BaSbH (P1)

The starting structure is a calculated one from the Open Quantum Materials Database.

The geometry is from PBEsol (GPAW, 550 eV cutoff). Single-point runs followed with the hybrid HSE06 (VASP) and r2SCAN (VASP). Values from the machine-learned potential SevenNet-0 follow a separate relaxation.

Computing times, on virtual CPUs of a shared AMD EPYC server
Method | k-points | One run
PBEsol (GPAW) | 6×6×4 | 2.4 min on 2 CPUs
r2SCAN (VASP) | 6×6×4 | not given
TASK (VASP) | 6×6×4 | not given
HSE06 (VASP) | 3×3×2 | not given
SevenNet-0 | n/a | under 1 s on 1 CPU
One run is the wall time to compute the 6-atom cell from scratch, at fixed geometry with those k-points, plus any analysis of its bands, orbitals and charges, which differs between methods.

The relaxed crystal lies within 0.1 Å of the higher symmetry Cm. In a test of crystals so near a higher symmetry, about one in twenty had stopped over 1 meV per atom short of its minimum. Spin-orbit coupling is left out of the properties listed below, though the crystal holds Sb.

Property | Method and value
Band gap (eV) | PBEsol gives 0.30, HSE06 gives 0.97, r2SCAN gives 0.57
Formation energy (eV/atom) | PBEsol gives −0.665, SevenNet-0 gives −0.600
Volume per atom (Å³) | PBEsol gives 27.73, SevenNet-0 gives 29.57
Bulk modulus (GPa) | PBEsol gives 31, SevenNet-0 gives 27
Harmonic-mean hole mass (m_e) | r2SCAN gives 0.57
Shear modulus (GPa) | PBEsol gives 16, SevenNet-0 gives 11
Debye temperature from elasticity (K) | PBEsol gives 193, SevenNet-0 gives 161
Highest TO phonon at Γ (cm⁻¹) | PBEsol gives 3416, SevenNet-0 gives 3031

In PBEsol the gap is indirect; the valence edge is mainly Sb p.

At 0 K, PBEsol finds no imaginary vibration at the zone centre.

The crystal is triclinic (P1). Its primitive cell in extended XYZ format, in Å:
6
Lattice="-5.3645 -0.0007 0.0006 2.6796 0 -4.7427 0.0031 -6.5401 0.0023" pbc="T T T"
H 0.024 -0.358 -3.18
H 0.015 -0.612 -3.947
Sb -2.669 -1.817 -1.609
Sb -2.668 -4.747 -1.595
Ba -2.669 -6.513 -4.717
Ba 0.013 -3.217 -3.191